Computed properties of Cd5Mg2S6Se (R3m)

Cd5Mg2S6Se was modelled from Cd5Zn2S6Se (R3m; itself made from CdS by substitution) by replacing Zn by Mg.

How was it computed?
We optimised the atoms and lattice with plane-wave r2SCAN in VASP, keeping the symmetry. For comparison we relaxed it with PBEsol (VASP) and the machine-learned potential PET-OMat-S+D3(BJ).

Computing times, on virtual CPUs of a shared Intel Xeon server
Method | k-points | One run
r2SCAN (VASP) | 7×7×7 | 4.7 min on 16 CPUs
PBEsol (VASP) | 7×7×7 | 2.9 min on 4 CPUs
PET-OMat-S+D3(BJ) | n/a | under 1 s on 1 CPU
One run is the wall time to compute the 14-atom cell from scratch, at fixed geometry with those k-points, plus any analysis of its bands, orbitals and charges, which differs between methods.

The formation energy's elemental references include the S8 molecule.

Where are the atoms?
The crystal is trigonal (R3m). Its primitive cell in POSCAR format:
Cd5Mg2S6Se
1.0
0 3.5885 2.0718
0 -3.5885 2.0718
23.643 1.1962 -2.0718
S Mg Se Cd
6 2 1 5
Direct
0.0339 0.0679 0.1018
0.7488 0.4975 0.2463
0.4635 0.927 0.3905
0.1783 0.3565 0.5348
0.6079 0.2159 0.8238
0.3229 0.6459 0.9688
0.9995 0.9991 0.9986
0.5735 0.147 0.7205
0.8946 0.7892 0.6838
0.7129 0.4258 0.1387
0.4276 0.8552 0.2828
0.1424 0.2847 0.4271
0.8572 0.7144 0.5715
0.287 0.574 0.861

What does the calculation predict?
Method | Band gap (eV) | Formation energy (eV/atom) | Volume per atom (Å³) | Bulk modulus (GPa)
r2SCAN | 1.83 | −1.017 | 25.11 | n/a
PBEsol | 1.29 | −0.820 | 24.63 | n/a
PET-OMat-S+D3(BJ) | n/a | −0.880 | 24.83 | 57

In r2SCAN the gap is direct; the valence edge is mainly S p; the conduction edge is mainly Cd s and S s. AK13 in the program VASP disagrees on the band gap, giving 3.02 eV.

What is known of its stability?
At 0 K, PET-OMat-S+D3(BJ) finds no imaginary vibration in a supercell of 56 atoms.